Relaxed structures from a DFT study of As on O's site in Ga2O3 (C2/m); threefold (two tetrahedral Ga neighbors) O site, As relaxed off the site

They can include metastable forms, forms that only their symmetry keeps from distorting, and reference structures, such as a clean host or a free molecule. Many lattices were held, and may come from another functional.

A supercell with the defect (1 As, 36 Ga and 53 O atoms, charge -1), relaxed in r2SCAN:
90
Lattice="0 9.1397 0 7.5287 4.5699 -5.651 -10.8849 0 -5.6579" pbc="T T T"
O -3.632 6.093 -9.941
O -3.61 9.141 -9.89
O -3.631 12.189 -9.942
Ga -2.628 7.614 -9.654
Ga -2.628 10.668 -9.654
Ga -2.642 4.571 -9.641
O -5.878 4.572 -9.123
O 0.116 6.133 -9.139
O -5.819 7.66 -9.057
O 0.142 9.142 -9.122
O -5.817 10.623 -9.057
O 0.115 12.151 -9.139
O -2.211 4.571 -7.852
O -2.199 7.611 -7.863
O -2.2 10.67 -7.863
Ga 0.597 6.185 -7.358
Ga 0.595 12.097 -7.359
Ga -5.463 4.572 -7.336
Ga -5.427 7.631 -7.29
Ga 0.648 9.141 -7.346
Ga -5.426 10.652 -7.289
Ga 3.991 4.573 -7.068
O 1.685 7.675 -7.093
O 1.685 10.608 -7.093
O -4.467 3.058 -7.01
O -4.467 6.086 -7.01
O -4.446 9.141 -6.932
Ga -8.688 4.572 -6.773
Ga -8.648 1.538 -6.734
Ga -2.57 3.048 -6.688
Ga -2.569 6.095 -6.687
Ga -8.647 7.607 -6.734
Ga 3.595 7.631 -6.652
Ga -2.54 9.141 -6.705
Ga 3.596 10.653 -6.65
As 1.841 4.569 -6.441
O -6.777 1.511 -6.003
O -0.742 2.995 -5.993
O -6.797 4.572 -6.03
O 5.567 4.572 -6.047
O -0.741 6.147 -5.992
O -6.776 7.634 -6.003
O 5.54 7.645 -5.989
O -0.675 9.141 -6.013
O 5.541 10.638 -5.99
O -8.849 3.048 -5.339
O -2.744 4.572 -5.27
O -8.848 6.095 -5.34
O -2.749 7.641 -5.3
O -8.854 9.142 -5.324
O 3.449 9.142 -5.28
O -2.75 10.643 -5.3
O 3.523 6.342 -5.161
O 3.526 11.94 -5.159
Ga -6.987 3.064 -4.638
Ga -0.849 4.573 -4.572
Ga -6.987 6.08 -4.638
Ga 5.334 6.14 -4.571
Ga -0.85 7.615 -4.597
Ga -6.994 9.142 -4.586
Ga 5.368 9.142 -4.604
Ga -0.85 10.67 -4.597
Ga 5.335 12.145 -4.57
O -5.084 3.065 -4.273
O -5.084 6.078 -4.273
O 1.064 7.623 -4.282
O 1.064 10.664 -4.282
O -5.082 9.142 -4.165
Ga -4.078 1.554 -4.011
Ga 2.072 3.069 -4.03
Ga 2.073 6.08 -4.027
Ga -4.078 7.59 -4.01
Ga 2.083 9.144 -4.016
Ga -4.061 4.572 -3.939
O 0.967 4.575 -3.846
O -1.21 3.044 -3.437
O -1.212 6.103 -3.437
O -1.188 9.143 -3.426
O -3.381 1.668 -2.307
O -3.381 7.476 -2.307
O 2.611 3.039 -2.234
O -3.555 4.571 -2.18
O 2.615 6.105 -2.233
O 2.556 9.142 -2.23
Ga -0.701 3.065 -1.676
Ga -0.7 6.081 -1.676
Ga -0.578 9.143 -1.685
O 0.333 1.555 -1.4
O 0.333 7.59 -1.401
O 0.282 4.573 -1.28

A supercell with the defect (1 As, 64 Ga and 95 O atoms, charge -1), relaxed in r2SCAN:
160
Lattice="0 -12.1863 0 10.8849 0 5.6579 -2.7817 -6.0931 11.3065" pbc="T T T"
O -0.289 -10.665 1.366
O -0.259 -7.601 1.371
O -0.259 -4.586 1.371
O -0.29 -1.521 1.366
Ga 0.701 -12.186 1.675
Ga 0.702 -9.138 1.665
Ga 0.743 -6.093 1.674
Ga 0.701 -3.048 1.665
O 3.515 -10.624 2.177
O 3.529 -7.599 2.196
O 3.529 -4.587 2.196
O 3.515 -1.562 2.178
O 1.151 -9.137 3.448
O 1.151 -3.048 3.448
O 1.153 -12.186 3.454
O 1.184 -6.093 3.457
Ga 3.97 -10.556 3.967
Ga 4.017 -7.575 3.971
Ga 4.018 -4.61 3.971
Ga 3.97 -1.628 3.968
Ga 7.353 -12.186 4.202
O 5.048 -9.052 4.217
O 5.048 -3.133 4.217
O 5.041 -6.092 4.284
Ga 0.79 -13.712 4.617
Ga 0.79 -10.659 4.618
Ga 6.954 -9.113 4.646
Ga 0.815 -7.612 4.618
Ga 6.96 -6.093 4.622
Ga 0.815 -4.573 4.618
Ga 6.953 -3.072 4.647
As 5.216 -12.185 4.882
O 2.619 -13.769 5.324
O 8.907 -12.186 5.258
O 2.619 -10.603 5.323
O 8.89 -9.093 5.309
O 2.695 -7.605 5.297
O 8.871 -6.093 5.307
O 2.695 -4.581 5.297
O 8.89 -3.093 5.309
O 0.624 -12.186 6.021
O 0.607 -9.106 6.019
O 6.799 -7.568 6.02
O 0.649 -6.093 6.022
O 6.799 -4.618 6.02
O 0.607 -3.08 6.018
O 6.871 -10.376 6.157
O 6.871 -1.81 6.157
Ga 8.676 -10.616 6.739
Ga 2.502 -9.14 6.714
Ga 8.707 -7.602 6.705
Ga 2.538 -6.093 6.7
Ga 8.707 -4.584 6.705
Ga 2.501 -3.047 6.714
Ga 8.675 -1.571 6.74
Ga 2.483 -12.186 6.753
O -1.693 -13.709 7.025
O -1.694 -10.663 7.025
O 4.412 -9.145 7.031
O -1.703 -7.604 7.05
O 4.442 -6.094 7.041
O 4.411 -3.044 7.031
O -1.703 -4.582 7.05
Ga -0.712 -15.239 7.334
Ga 5.416 -13.685 7.28
Ga -0.705 -12.186 7.328
Ga 5.416 -10.692 7.278
Ga -0.712 -9.133 7.333
Ga 5.438 -7.633 7.295
Ga -0.684 -6.093 7.321
Ga 5.438 -4.556 7.295
O 4.285 -12.188 7.473
O 8.338 -12.186 7.842
O 2.092 -13.73 7.893
O 2.093 -10.643 7.893
O 8.426 -9.085 7.906
O 2.167 -7.607 7.868
O 8.351 -6.093 7.873
O 2.167 -4.58 7.868
O 8.426 -3.101 7.907
O -0.21 -15.234 9.099
O 5.924 -13.714 9.089
O -0.217 -12.186 9.096
O 5.923 -10.66 9.088
O -0.21 -9.138 9.099
O 5.913 -7.619 9.077
O -0.228 -6.093 9.104
O 5.913 -4.568 9.077
Ga 2.658 -13.705 9.64
Ga 8.771 -12.186 9.63
Ga 2.658 -10.669 9.64
Ga 2.656 -7.618 9.635
Ga 8.795 -6.093 9.647
Ga 2.656 -4.569 9.635
Ga 8.818 -9.123 9.679
Ga 8.818 -3.064 9.679
O 3.651 -15.233 9.924
O 9.775 -13.7 9.945
O 9.775 -10.673 9.945
O 3.651 -9.14 9.925
O 9.797 -7.597 9.977
O 3.646 -6.093 9.953
O 9.797 -4.59 9.978
O 3.611 -12.187 10.067
Ga 5.572 -15.225 10.233
Ga 5.546 -12.187 10.227
Ga 5.572 -9.148 10.232
Ga 5.569 -6.093 10.229
Ga -0.556 -16.748 10.266
Ga -0.578 -13.707 10.252
Ga -0.578 -10.665 10.252
Ga -0.556 -7.624 10.265
O 7.441 -12.186 10.943
O 1.327 -16.763 10.955
O 7.454 -15.24 10.951
O 1.313 -13.712 10.95
O 1.313 -10.66 10.95
O 7.454 -9.132 10.95
O 1.328 -7.609 10.955
O 7.447 -6.093 10.95
O -0.75 -15.226 11.649
O -0.735 -12.186 11.643
O -0.75 -9.146 11.649
O 5.395 -7.614 11.634
O 5.395 -4.572 11.634
O 5.392 -13.717 11.668
O 5.392 -10.655 11.668
O -0.746 -6.093 11.663
Ga 1.134 -15.209 12.34
Ga 7.279 -13.705 12.345
Ga 1.152 -12.186 12.337
Ga 7.278 -10.668 12.345
Ga 1.134 -9.163 12.341
Ga 7.276 -7.618 12.354
Ga 1.134 -6.093 12.382
Ga 7.276 -4.569 12.354
O 3.044 -15.209 12.671
O 3.047 -12.186 12.747
O 3.044 -9.162 12.671
O 3.064 -6.093 12.762
Ga 4.053 -16.717 12.925
Ga 4.053 -7.655 12.925
Ga 4.067 -13.702 12.995
Ga 4.068 -10.67 12.995
O 6.965 -15.224 13.5
O 6.928 -12.186 13.51
O 6.965 -9.149 13.5
O 6.921 -6.093 13.532
O 4.737 -16.602 14.638
O 4.737 -7.77 14.638
O 4.559 -13.696 14.764
O 4.559 -10.675 14.765
Ga 7.394 -15.221 15.283
Ga 7.401 -12.186 15.289
Ga 7.395 -9.151 15.283
Ga 7.518 -6.093 15.283
O 8.426 -16.728 15.58
O 8.408 -13.704 15.558
O 8.408 -10.668 15.558
O 8.427 -7.644 15.58

A supercell with the defect (1 As, 36 Ga and 53 O atoms, charge -1), relaxed in HSE06:
90
Lattice="0 9.1259 0 7.529 4.563 -5.6313 -10.8985 0 -5.6559" pbc="T T T"
O -3.647 6.082 -9.929
O -3.622 9.125 -9.884
O -3.647 12.169 -9.929
Ga -2.667 4.563 -9.628
Ga -2.652 7.6 -9.641
Ga -2.652 10.65 -9.641
O -5.875 4.563 -9.104
O 0.133 6.121 -9.112
O 0.153 9.126 -9.099
O 0.131 12.131 -9.113
O -5.816 7.647 -9.038
O -5.814 10.604 -9.037
O -2.228 7.599 -7.856
O -2.229 10.652 -7.856
O -2.241 4.563 -7.844
Ga -5.466 4.563 -7.321
Ga 0.599 6.174 -7.335
Ga -5.43 7.618 -7.276
Ga 0.649 9.125 -7.326
Ga -5.43 10.634 -7.275
Ga 0.596 12.076 -7.336
Ga 3.995 4.563 -7.065
O 1.674 7.662 -7.071
O 1.674 10.589 -7.071
O -4.478 3.051 -6.997
O -4.478 6.076 -6.997
O -4.458 9.126 -6.922
Ga -8.703 4.564 -6.771
Ga -8.662 1.534 -6.731
Ga -2.578 3.041 -6.68
Ga -2.578 6.084 -6.68
Ga -8.662 7.594 -6.73
Ga -2.55 9.126 -6.698
Ga 3.588 7.615 -6.634
Ga 3.588 10.637 -6.634
As 1.849 4.56 -6.421
O -6.79 1.507 -6.006
O -0.752 2.989 -5.989
O -6.811 4.563 -6.034
O 5.56 4.564 -6.045
O -0.751 6.137 -5.989
O -6.79 7.62 -6.006
O 5.537 7.632 -5.98
O -0.685 9.126 -6.013
O 5.537 10.62 -5.98
O -8.859 3.04 -5.325
O -2.749 4.563 -5.25
O -8.859 6.085 -5.326
O -2.756 7.627 -5.287
O -8.864 9.126 -5.307
O 3.446 9.126 -5.257
O -2.756 10.625 -5.287
O 3.522 6.339 -5.136
O 3.524 11.911 -5.134
Ga -6.997 3.057 -4.632
Ga -0.854 4.564 -4.554
Ga -6.998 6.069 -4.632
Ga 5.328 6.13 -4.552
Ga -0.855 7.601 -4.587
Ga -7.004 9.126 -4.578
Ga 5.366 9.126 -4.588
Ga -0.855 10.653 -4.586
Ga 5.329 12.121 -4.55
O -5.091 3.059 -4.276
O -5.091 6.067 -4.276
O 1.06 7.611 -4.276
O 1.06 10.644 -4.276
O -5.087 9.126 -4.171
Ga -4.094 1.55 -4.014
Ga 2.062 3.058 -4.025
Ga 2.062 6.071 -4.022
Ga -4.094 7.576 -4.014
Ga 2.073 9.128 -4.009
Ga -4.077 4.563 -3.938
O 0.968 4.565 -3.851
O -1.196 3.034 -3.425
O -1.198 6.094 -3.424
O -1.175 9.127 -3.418
O -3.404 1.661 -2.316
O -3.404 7.465 -2.316
O 2.589 3.033 -2.23
O -3.584 4.563 -2.182
O 2.592 6.096 -2.229
O 2.535 9.127 -2.225
Ga -0.694 3.057 -1.668
Ga -0.694 6.071 -1.668
Ga -0.573 9.127 -1.68
O 0.33 1.549 -1.392
O 0.33 7.579 -1.392
O 0.282 4.564 -1.284

A supercell with the defect (1 As, 36 Ga and 53 O atoms, charge -1), relaxed in PBEsol:
90
Lattice="0 9.148 0 7.5225 4.574 -5.6366 -10.8866 0 -5.6577" pbc="T T T"
O -3.64 6.096 -9.931
O -3.621 9.146 -9.868
O -3.64 12.197 -9.932
Ga -2.656 4.573 -9.63
Ga -2.64 7.618 -9.643
Ga -2.64 10.675 -9.643
O -5.892 4.574 -9.116
O 0.1 6.136 -9.126
O 0.125 9.149 -9.108
O 0.098 12.162 -9.126
O -5.836 7.664 -9.05
O -5.833 10.631 -9.048
O -2.197 7.615 -7.856
O -2.199 10.678 -7.856
O -2.212 4.573 -7.845
Ga 0.6 6.179 -7.352
Ga 0.595 12.114 -7.352
Ga -5.466 4.575 -7.332
Ga -5.428 7.636 -7.286
Ga 0.645 9.148 -7.336
Ga -5.426 10.659 -7.285
Ga 3.996 4.575 -7.071
O 1.676 7.678 -7.087
O 1.676 10.619 -7.087
O -4.473 3.059 -7.007
O -4.472 6.09 -7.007
O -4.453 9.148 -6.917
Ga -8.694 4.574 -6.774
Ga -8.651 1.538 -6.735
Ga -2.575 3.049 -6.685
Ga -2.573 6.098 -6.685
Ga -8.65 7.612 -6.734
Ga -2.543 9.147 -6.704
Ga 3.585 7.633 -6.644
Ga 3.585 10.663 -6.643
As 1.849 4.57 -6.398
O -6.779 1.509 -5.999
O -0.745 2.999 -5.986
O -6.8 4.574 -6.028
O 5.564 4.574 -6.035
O -0.743 6.147 -5.985
O -6.779 7.639 -5.999
O 5.531 7.648 -5.978
O -0.678 9.148 -6.004
O 5.532 10.647 -5.978
O -8.853 3.05 -5.34
O -2.75 4.575 -5.267
O -8.853 6.098 -5.341
O -2.754 7.645 -5.298
O -8.86 9.149 -5.325
O 3.44 9.148 -5.271
O -2.755 10.651 -5.298
O 3.514 6.341 -5.156
O 3.518 11.952 -5.153
Ga -6.991 3.066 -4.634
Ga -0.851 4.576 -4.569
Ga -6.991 6.084 -4.634
Ga 5.326 6.142 -4.561
Ga -0.855 7.62 -4.589
Ga -6.999 9.149 -4.583
Ga 5.359 9.148 -4.592
Ga -0.856 10.679 -4.588
Ga 5.327 12.154 -4.559
O -5.087 3.066 -4.272
O -5.088 6.082 -4.273
O 1.059 7.628 -4.275
O 1.059 10.671 -4.275
O -5.089 9.148 -4.146
Ga -4.085 1.553 -4.01
Ga 2.066 3.066 -4.02
Ga 2.067 6.087 -4.016
Ga -4.085 7.595 -4.01
Ga 2.073 9.15 -4.01
Ga -4.067 4.574 -3.937
O 0.964 4.577 -3.826
O -1.217 3.047 -3.435
O -1.22 6.106 -3.434
O -1.201 9.15 -3.421
O -3.37 1.671 -2.314
O -3.371 7.477 -2.313
O 2.617 3.041 -2.229
O -3.553 4.573 -2.182
O 2.621 6.109 -2.228
O 2.557 9.149 -2.227
Ga -0.701 3.067 -1.677
Ga -0.701 6.084 -1.677
Ga -0.571 9.149 -1.685
O 0.331 1.557 -1.401
O 0.332 7.594 -1.402
O 0.276 4.576 -1.266
